Relaxed structures: MoVTe4

Biaxial strain was applied to MoVTe4 in the (0001) plane. Positive strain is tensile. The atoms and the rest of the lattice relaxed, so that the only stress is the imposed one.

MoVTe4 (P-3m1), spin-polarized, relaxed in r2SCAN+rVV10 (VASP):
{"group": "P-3m1", "cell": {"a": 3.577, "c": 28.186}, "sites": [["Mo", "2d", "1/3", "2/3", 0.6253], ["Te", "2d", "1/3", "2/3", 0.3113], ["Te", "2d", "1/3", "2/3", 0.438], ["Te", "2d", "1/3", "2/3", 0.8132], ["Te", "2d", "1/3", "2/3", 0.937], ["V", "2d", "1/3", "2/3", 0.1249]]}

MoVTe4 (P-3m1), spin-polarized, relaxed in rev-vdW-DF2 (VASP):
{"group": "P-3m1", "cell": {"a": 3.56, "c": 27.517}, "sites": [["Mo", "2d", "1/3", "2/3", 0.6272], ["Te", "2d", "1/3", "2/3", 0.3073], ["Te", "2d", "1/3", "2/3", 0.4385], ["Te", "2d", "1/3", "2/3", 0.8131], ["Te", "2d", "1/3", "2/3", 0.9399], ["V", "2d", "1/3", "2/3", 0.1235]]}

MoVTe4 (P-3m1), -2% biaxial strain in the (0001) plane, spin-polarized, relaxed in r2SCAN+rVV10 (VASP):
{"group": "P-3m1", "cell": {"a": 3.506, "c": 28.483}, "sites": [["Mo", "2d", "1/3", "2/3", 0.6255], ["Te", "2d", "1/3", "2/3", 0.3109], ["Te", "2d", "1/3", "2/3", 0.4381], ["Te", "2d", "1/3", "2/3", 0.8134], ["Te", "2d", "1/3", "2/3", 0.9373], ["V", "2d", "1/3", "2/3", 0.1246]]}

MoVTe4 (P-3m1), -2% biaxial strain in the (0001) plane, spin-polarized, relaxed in rev-vdW-DF2 (VASP):
{"group": "P-3m1", "cell": {"a": 3.489, "c": 27.958}, "sites": [["Mo", "2d", "1/3", "2/3", 0.6266], ["Te", "2d", "1/3", "2/3", 0.3079], ["Te", "2d", "1/3", "2/3", 0.439], ["Te", "2d", "1/3", "2/3", 0.8129], ["Te", "2d", "1/3", "2/3", 0.9396], ["V", "2d", "1/3", "2/3", 0.1237]]}

MoVTe4 (P-3m1), -1% biaxial strain in the (0001) plane, spin-polarized, relaxed in r2SCAN+rVV10 (VASP):
{"group": "P-3m1", "cell": {"a": 3.541, "c": 28.342}, "sites": [["Mo", "2d", "1/3", "2/3", 0.6254], ["Te", "2d", "1/3", "2/3", 0.3111], ["Te", "2d", "1/3", "2/3", 0.438], ["Te", "2d", "1/3", "2/3", 0.8133], ["Te", "2d", "1/3", "2/3", 0.9371], ["V", "2d", "1/3", "2/3", 0.1248]]}

MoVTe4 (P-3m1), -1% biaxial strain in the (0001) plane, spin-polarized, relaxed in rev-vdW-DF2 (VASP):
{"group": "P-3m1", "cell": {"a": 3.524, "c": 27.728}, "sites": [["Mo", "2d", "1/3", "2/3", 0.6269], ["Te", "2d", "1/3", "2/3", 0.3075], ["Te", "2d", "1/3", "2/3", 0.4387], ["Te", "2d", "1/3", "2/3", 0.813], ["Te", "2d", "1/3", "2/3", 0.9398], ["V", "2d", "1/3", "2/3", 0.1235]]}

MoVTe4 (P-3m1), +1% biaxial strain in the (0001) plane, spin-polarized, relaxed in r2SCAN+rVV10 (VASP):
{"group": "P-3m1", "cell": {"a": 3.613, "c": 28.031}, "sites": [["Mo", "2d", "1/3", "2/3", 0.6254], ["Te", "2d", "1/3", "2/3", 0.3113], ["Te", "2d", "1/3", "2/3", 0.4379], ["Te", "2d", "1/3", "2/3", 0.814], ["Te", "2d", "1/3", "2/3", 0.9377], ["V", "2d", "1/3", "2/3", 0.1241]]}

MoVTe4 (P-3m1), +1% biaxial strain in the (0001) plane, spin-polarized, relaxed in rev-vdW-DF2 (VASP):
{"group": "P-3m1", "cell": {"a": 3.595, "c": 27.332}, "sites": [["Mo", "2d", "1/3", "2/3", 0.6273], ["Te", "2d", "1/3", "2/3", 0.3072], ["Te", "2d", "1/3", "2/3", 0.4384], ["Te", "2d", "1/3", "2/3", 0.8131], ["Te", "2d", "1/3", "2/3", 0.9399], ["V", "2d", "1/3", "2/3", 0.1234]]}

MoVTe4 (P-3m1), +2% biaxial strain in the (0001) plane, spin-polarized, relaxed in r2SCAN+rVV10 (VASP):
{"group": "P-3m1", "cell": {"a": 3.649, "c": 27.738}, "sites": [["Mo", "2d", "1/3", "2/3", 0.626], ["Te", "2d", "1/3", "2/3", 0.3106], ["Te", "2d", "1/3", "2/3", 0.4375], ["Te", "2d", "1/3", "2/3", 0.8138], ["Te", "2d", "1/3", "2/3", 0.9378], ["V", "2d", "1/3", "2/3", 0.1241]]}

MoVTe4 (P-3m1), +2% biaxial strain in the (0001) plane, spin-polarized, relaxed in rev-vdW-DF2 (VASP):
{"group": "P-3m1", "cell": {"a": 3.631, "c": 27.158}, "sites": [["Mo", "2d", "1/3", "2/3", 0.6271], ["Te", "2d", "1/3", "2/3", 0.3074], ["Te", "2d", "1/3", "2/3", 0.4384], ["Te", "2d", "1/3", "2/3", 0.8132], ["Te", "2d", "1/3", "2/3", 0.9399], ["V", "2d", "1/3", "2/3", 0.1234]]}

MoVTe4 (P-3m1), +2% biaxial strain in the (0001) plane, other dimensions held, spin-polarized, relaxed in r2SCAN+rVV10 (VASP):
{"group": "P-3m1", "cell": {"a": 3.649, "c": 28.185}, "sites": [["Mo", "2d", "1/3", "2/3", 0.6254], ["Te", "2d", "1/3", "2/3", 0.3121], ["Te", "2d", "1/3", "2/3", 0.4371], ["Te", "2d", "1/3", "2/3", 0.8139], ["Te", "2d", "1/3", "2/3", 0.9364], ["V", "2d", "1/3", "2/3", 0.1248]]}

MoVTe4 (P-3m1), +2% biaxial strain in the (0001) plane, other dimensions held, spin-polarized, relaxed in rev-vdW-DF2 (VASP):
{"group": "P-3m1", "cell": {"a": 3.631, "c": 27.514}, "sites": [["Mo", "2d", "1/3", "2/3", 0.6274], ["Te", "2d", "1/3", "2/3", 0.3079], ["Te", "2d", "1/3", "2/3", 0.4374], ["Te", "2d", "1/3", "2/3", 0.814], ["Te", "2d", "1/3", "2/3", 0.9395], ["V", "2d", "1/3", "2/3", 0.1232]]}
